Relaxed structures: Li3Ga

In Li3Ga, every Ga atom was replaced by Zn, In or Pb. Each began in the structure of Li3Ga, and the atoms and the lattice relaxed within its symmetry.

Li3Pb (Fm-3m), held on the lattice of Li3Ga, relaxed in PBE (GPAW):
{"group": "Fm-3m", "cell": {"a": 6.381}, "sites": [["Li", "4b", 0, 0, 0.5], ["Li", "8c", 0.25, 0.25, 0.25], ["Pb", "4a", 0, 0, 0]]}
